Crystal record: Sc3Y2Al2N7 (R-3m)

Sc3Y2Al2N7 was built from Sc3In2Al2N7 (R-3m; itself made from ScN by substitution) by replacing In by Y.

HSE06: hybrid DFT (our DFT code), gave the structure
r2SCAN: meta-GGA DFT (our DFT code), relaxed for itself
PET-OMat-S: machine-learned potential, relaxed for itself

Computing times, on virtual CPUs of a shared AMD EPYC server
Method | k-points | One run
HSE06 (our DFT code) | 5×5×5 | 51 s on 2 CPUs
r2SCAN (our DFT code) | 8×8×8 | 74 s on 1 CPU
LAK (VASP) | 8×8×8 | not given
TASK (VASP) | 8×8×8 | not given
M08-SO (VASP) | 5×5×5 | not given
PET-OMat-S | n/a | under 1 s on 1 CPU
One run is the wall time to compute the 14-atom cell from scratch, at fixed geometry with those k-points, plus any analysis of its bands, orbitals and charges, which differs between methods. Semilocal runs correct the energies, forces and stresses of HSE06 (our DFT code) for a coarse k-mesh, and a single run's time leaves them out.

The HSE06 k-mesh is coarse, which can put its gap about 0.05 eV off.

Property | HSE06 | r2SCAN | PET-OMat-S
Band gap (eV) | 1.20 | 0.61 | n/a
Formation energy (eV/atom) | −1.650 | −1.761 | −1.582
Volume per atom (Å³) | 11.31 | 11.40 | 11.53
Bulk modulus (GPa) | n/a | n/a | 188
Harmonic-mean electron mass (m_e) | n/a | 0.301 | n/a
Harmonic-mean hole mass (m_e) | n/a | 0.45 | n/a

In HSE06 the gap is indirect. M08-SO typically makes a semiconductor's gap 1.7 eV too wide. The hybrid M08-SO in the program VASP disagrees on the band gap, giving 3.75 eV. Local-orbital PBEsol in the program SIESTA disagrees on the band gap, giving 0.12 eV.

At 0 K, HSE06 finds no imaginary vibration at the zone centre.

data_Sc3Y2Al2N7
_symmetry_space_group_name_H-M 'R-3m'
_symmetry_Int_Tables_number 166
_cell_length_a 3.183
_cell_length_b 3.183
_cell_length_c 54.139
_cell_angle_alpha 90
_cell_angle_beta 90
_cell_angle_gamma 120
loop_
_atom_site_label
_atom_site_fract_x
_atom_site_fract_y
_atom_site_fract_z
N1 0 0 0.5
N2 0 0 0.2204
N3 0 0 0.0716
N4 0 0 0.3572
Al1 0 0 0.4257
Sc1 0 0 0.2855
Sc2 0 0 0
Y1 0 0 0.1396

Y has 6 N at 2.34 to 2.35 Å; Sc has 6 N at 2.24 to 2.25 Å; Al has 6 N at 2.15 Å.